LuCuOS (R-3m)

This crystal was built from ScCuOS (R-3m) by replacing Sc by Lu.

r2SCAN: meta-GGA DFT (our DFT code), gave the structure
HSE06: hybrid DFT (our DFT code), at the r2SCAN geometry
PBEsol: plane-wave DFT (our DFT code), relaxed for itself
MACE-MPA-0: machine-learned potential, relaxed for itself

Computing times, on virtual CPUs of a shared AMD EPYC server
Method | k-points | One run
r2SCAN (our DFT code) | 12×12×12 | 2.2 min on 1 CPU
r2SCAN (VASP) | 12×12×12 | not given
PBEsol (our DFT code) | 12×12×12 | 90 s on 1 CPU
r2SCAN (our DFT code, second run) | 12×12×12 | 86 s on 1 CPU
TASK (VASP) | 12×12×12 | not given
DD-RSH-CAM (our DFT code) | 7×7×7 | 1.9 min on 6 CPUs
HSE06 (our DFT code) | 11×11×11 | 59 s on 16 CPUs
MACE-MPA-0 | n/a | under 1 s on 1 CPU
One run is the wall time to compute the 8-atom cell from scratch, at fixed geometry with those k-points, plus any analysis of its bands, orbitals and charges, which differs between methods. One run of DD-RSH-CAM (our DFT code) leaves out the run for its permittivity.

The formation energy's elemental references include the S8 molecule.

{"space_group": "R-3m (No. 166, hexagonal axes)", "abc_angstrom": [3.734, 3.734, 29.259], "angles": [90, 90, 120], "sites": [["O", "6c", 0, 0, 0.3049], ["S", "6c", 0, 0, 0.1103], ["Lu", "6c", 0, 0, 0.381], ["Cu", "6c", 0, 0, 0.1921]]}

Lu has 4 O at 2.23 Å.

At 0 K, PBEsol finds no imaginary vibration at the zone centre.

Property | Method and value
Band gap (eV) | r2SCAN gives 1.82, HSE06 gives 2.63, PBEsol gives 1.42
Formation energy (eV/atom) | r2SCAN gives −2.229, PBEsol gives −2.054, MACE-MPA-0 gives −2.138
Volume per atom (Å³) | r2SCAN gives 14.72, PBEsol gives 14.38, MACE-MPA-0 gives 14.73
Bulk modulus (GPa) | PBEsol gives 131, MACE-MPA-0 gives 117
Harmonic-mean electron mass (m_e) | r2SCAN gives 0.323, HSE06 gives 0.318, PBEsol gives 0.293
Harmonic-mean hole mass (m_e) | r2SCAN gives 0.85, HSE06 gives 0.74, PBEsol gives 0.74
Shear modulus (GPa) | PBEsol gives 59, MACE-MPA-0 gives 61

In r2SCAN the gap is nearly direct; the valence edge is mainly S p and Cu d. The hybrid DD-RSH-CAM in our DFT code disagrees on the band gap, giving 3.29 eV.